Trigonal Ba4CaSe5 from first principles

Ba4CaSe5 was modelled from Ba4CaTe5 (R-3m) by replacing Te by Se.

How was it computed?
HSE06: hybrid DFT (our DFT code), gave the structure
r2SCAN: meta-GGA DFT (our DFT code), relaxed for itself
r2SCAN+SOC: meta-GGA DFT (our DFT code), at the HSE06 geometry
MACE-MPA-0: machine-learned potential, relaxed for itself

Computing times, on virtual CPUs of a shared AMD EPYC server
Method | k-points | One run
HSE06 (our DFT code) | 4×4×4 | 65 s on 4 CPUs
r2SCAN (our DFT code) | 6×6×6 | 1.7 min on 1 CPU
r2SCAN+SOC (our DFT code) | 6×6×6 | 5.1 min on 6 CPUs
TASK (VASP) | 6×6×6 | not given
r2SCANh (VASP) | 4×4×4 | not given
MACE-MPA-0 | n/a | under 1 s on 1 CPU
One run is the wall time to compute the 10-atom cell from scratch, at fixed geometry with those k-points, plus any analysis of its bands, orbitals and charges, which differs between methods. Semilocal runs correct the energies, forces and stresses of HSE06 (our DFT code) for a coarse k-mesh, and a single run's time leaves them out.

The HSE06 k-mesh is coarse, which can put its gap about 0.05 eV off.

What does the calculation predict?
Property | Method and value
Band gap (eV) | HSE06 gives 2.74, r2SCAN gives 2.30, r2SCAN+SOC gives 2.19
Formation energy (eV/atom) | HSE06 gives −2.253, r2SCAN gives −2.349, MACE-MPA-0 gives −2.025
Volume per atom (Å³) | HSE06 gives 34.32, r2SCAN gives 34.46, MACE-MPA-0 gives 34.97
Bulk modulus (GPa) | MACE-MPA-0 gives 41
Harmonic-mean electron mass (m_e) | r2SCAN gives 0.424
Harmonic-mean hole mass (m_e) | r2SCAN gives 0.64
Shear modulus (GPa) | MACE-MPA-0 gives 23
Debye temperature from elasticity (K) | MACE-MPA-0 gives 227

In HSE06 the gap is indirect.

What is known of its stability?
At 0 K, HSE06 finds no imaginary vibration at the zone centre.

Where are the atoms?
data_Ba4CaSe5
_symmetry_space_group_name_H-M 'R-3m'
_symmetry_Int_Tables_number 166
_cell_length_a 4.592
_cell_length_b 4.592
_cell_length_c 56.382
_cell_angle_alpha 90
_cell_angle_beta 90
_cell_angle_gamma 120
loop_
_atom_site_label
_atom_site_fract_x
_atom_site_fract_y
_atom_site_fract_z
Ca1 0 0 0
Se1 0 0 0.5
Se2 0 0 0.0975
Se3 0 0 0.3051
Ba1 0 0 0.2013
Ba2 0 0 0.3962

Ba has 6 Se at 3.29 Å; Ca has 6 Se at 3.09 Å.